RuRh2 (Immm)

This crystal was derived from IrRh2 (Immm) by replacing Ir by Ru.

Method
The geometry is from r2SCAN (our DFT code, 500 eV cutoff) under symmetry constraints. Values from PBEsol (our DFT code) follow a separate relaxation.

Computing times, on virtual CPUs of a shared AMD EPYC server
Method | k-points | One run
r2SCAN (our DFT code) | 14×14×14 | 62 s on 1 CPU
PBEsol (our DFT code) | 14×14×14 | 39 s on 1 CPU
MS2 (VASP) | 14×14×14 | not given
SCAN+rVV10 (VASP) | 14×14×14 | not given
HSE06 (our DFT code) | 11×11×11 | 47 s on 6 CPUs
HSE12s (our DFT code) | 11×11×11 | 41 s on 6 CPUs
PBEsol+DMFT (w2dynamics) | 16×16×16 | not given
One run is the wall time to compute the 3-atom cell from scratch, at fixed geometry with those k-points, plus any analysis of its bands, orbitals and charges, which differs between methods. DMFT's k-points and times are for primitive cells, which can have fewer atoms, and one run covers its bands and all the iterations of its loop.

The plasma energy is the unscreened one, from the bands' slopes on the Fermi surface, which was sampled on a fine grid of its own, and not on the k-mesh. It is not the plasmon's energy, which is shifted by transitions between bands. Among metals that have been measured, Drude fits to optical data mostly come within 10% of such values for simple and noble metals. They are up to about 40% lower for transition metals and their compounds, and lower still for strongly correlated ones. The mean over directions is a root mean square. The resistivity is only the part that phonons cause in a perfect, ordered crystal, by the Boltzmann equation with harmonic phonons and no thermal expansion. In tests, half of 74 compounds measured 1.1 to 2 times r2SCAN's value, or 1.2 to 2.1 times PBEsol's, in part from their defects. A quarter measured more, carbides often several times as much, and a few about a third less than was computed. The mean over directions is the inverse of the mean conductivity, and is near a polycrystal's value.

Structure
The crystal is orthorhombic (Immm). Its primitive cell in extended XYZ format, in Å:
3
Lattice="-2.6799 0 0 0 3.7896 0 1.34 -1.8948 -4.0255" pbc="T T T"
Rh -1.34 1.895 -1.321
Rh 0 0 -2.704
Ru 0 0 0

Properties
Property | Method and value
Formation energy (eV/atom) | r2SCAN gives 0.010, PBEsol gives 0.008
Volume per atom (Å³) | r2SCAN gives 13.63, PBEsol gives 13.43
Resistivity from phonons at 300 K (mean over directions), in μΩ cm | r2SCAN gives 7.99, PBEsol gives 7.50
Drude plasma energy (mean over directions), in eV | r2SCAN gives 7.76, PBEsol gives 7.71

It has no band gap in r2SCAN, and the states at the Fermi level are mainly Rh d and Ru d. It has none in HSE06 or HSE12s either. Dynamical mean-field theory (PBEsol+DMFT in w2dynamics; U = 4.5 eV and J = 0.67 eV on Rh d; U = 4.7 eV and J = 0.62 eV on Ru d) describes the paramagnet at 600 K. Such results depend on U and J. The paramagnet is a Fermi liquid. It has a mass enhancement of 1.2 and no large unscreened d moment.

Stability
At 0 K, r2SCAN finds no imaginary vibration in a supercell of 375 atoms.